Relaxed structures: Pd

Films of Pd were cut with (0001) or (10-10) faces. Each has the bulk's composition, and bare surfaces. The in-plane lattice was held at the bulk's, and all atoms relaxed.

The (0001) surface of Pd (P63/mmc), 11.3 Å film, relaxed in PBEsol (Quantum ESPRESSO):
5
Lattice="2.7367 0 0 -1.3683 2.37 0 0 0 22.0134" pbc="T T F"
Pd 0 1.58 6.501
Pd 0 0 8.75
Pd 1.368 0.79 11.007
Pd 0 0 13.264
Pd 0 1.58 15.512

The (10-10) surface of Pd (P63/mmc), 9.5 Å film, relaxed in PBEsol (Quantum ESPRESSO):
16
Lattice="2.7367 0 0 0 9.0286 0 0 0 21.6731" pbc="T T F"
Pd 0 2.257 6.806
Pd 1.368 4.519 7.308
Pd 1.368 9.024 7.308
Pd 0 6.771 7.867
Pd 1.368 2.257 9.116
Pd 0 4.52 9.664
Pd 0 9.022 9.664
Pd 1.368 6.771 10.242
Pd 0 2.257 11.431
Pd 1.368 0.006 12.009
Pd 1.368 4.508 12.009
Pd 0 6.771 12.557
Pd 1.368 2.257 13.807
Pd 0 0.005 14.365
Pd 0 4.509 14.365
Pd 1.368 6.771 14.867
